Crystal record: MgZn2HgSTe3 (Pm)

MgZn2HgSTe3 was modelled from MgZn3STe3 (Pm; itself made from ZnTe by substitution) by replacing 33.3% of the Zn by Hg in an ordered pattern.

How was it computed?
The geometry is from PBEsol (VASP, 450 eV cutoff) under symmetry constraints. Values from the hybrid HSE06 (VASP) and the machine-learned potential MACE-MPA-0 follow a separate relaxation.

Computing times, on virtual CPUs of a shared Intel Xeon server
Method | k-points | One run
PBEsol (VASP) | 4×6×4 | not given
r2SCAN (GPAW) | 4×6×4 | 4.2 min on 8 CPUs
TPSSh (VASP) | 2×4×2 | not given
HSE06 (VASP) | 2×4×2 | not given
MACE-MPA-0 | n/a | under 1 s on 1 CPU
One run is the wall time to compute the 8-atom cell from scratch, at fixed geometry with those k-points, plus any analysis of its bands, orbitals and charges, which differs between methods. Semilocal runs correct the energies, forces and stresses of TPSSh (VASP) and HSE06 (VASP) for a coarse k-mesh, and a single run's time leaves them out.

Spin-orbit coupling is left out of the properties listed below, though the crystal holds Hg and Te. The formation energy's elemental references include the S8 molecule. The HSE06 k-mesh is coarse, which can put its gap about 0.1 eV off.

What does the calculation predict?
Property | PBEsol | HSE06 | MACE-MPA-0
Band gap (eV) | 0.26 | 1.13 | n/a
Formation energy (eV/atom) | −0.484 | −0.659 | −0.545
Volume per atom (Å³) | 28.35 | 29.10 | 30.18
Bulk modulus (GPa) | 47 | n/a | 41

The PBEsol gap is so narrow that the bands may be crossed or inverted.

What is known of its stability?
At 0 K, PBEsol finds no imaginary vibration at the zone centre. Its PBEsol energy of mixing from MgZn3STe3 and MgHg3STe3 in the Pm structure is −4 meV/atom.

Where are the atoms?
data_MgZn2HgSTe3
_symmetry_space_group_name_H-M 'Pm'
_symmetry_Int_Tables_number 6
_cell_length_a 7.441
_cell_length_b 4.321
_cell_length_c 7.446
_cell_angle_alpha 90
_cell_angle_beta 108.66
_cell_angle_gamma 90
loop_
_atom_site_label
_atom_site_fract_x
_atom_site_fract_y
_atom_site_fract_z
Mg1 0.7369 0.5 0.7112
S1 0.6067 0.5 0.3662
Hg1 0.7466 0 0.2586
Zn1 0.2745 0.5 0.2632
Zn2 0.248 0 0.7603
Te1 0.1436 0 0.3882
Te2 0.6141 0 0.8652
Te3 0.1296 0.5 0.8871